Relaxed structures: Pb2TiSnO6

In Pb2TiSnO6, every Pb atom was replaced by Ca, Ge, Sr or Ba. Each began in the structure of Pb2TiSnO6, and the atoms and the lattice relaxed within its symmetry.

Ca2TiSnO6 (R3m), held on the lattice of Pb2TiSnO6, relaxed in PBE (Quantum ESPRESSO) (doubtful):
{"group": "R3m", "cell": {"a": 5.739, "c": 14.187}, "sites": [["Ca", "3a", 0, 0, 0.2823], ["Ca", "3a", 0, 0, 0.7875], ["O", "9b", 0.1672, 0.3344, 0.0782], ["O", "9b", 0.1768, 0.3536, 0.5814], ["Sn", "3a", 0, 0, 0.5086], ["Ti", "3a", 0, 0, 0.0107]]}
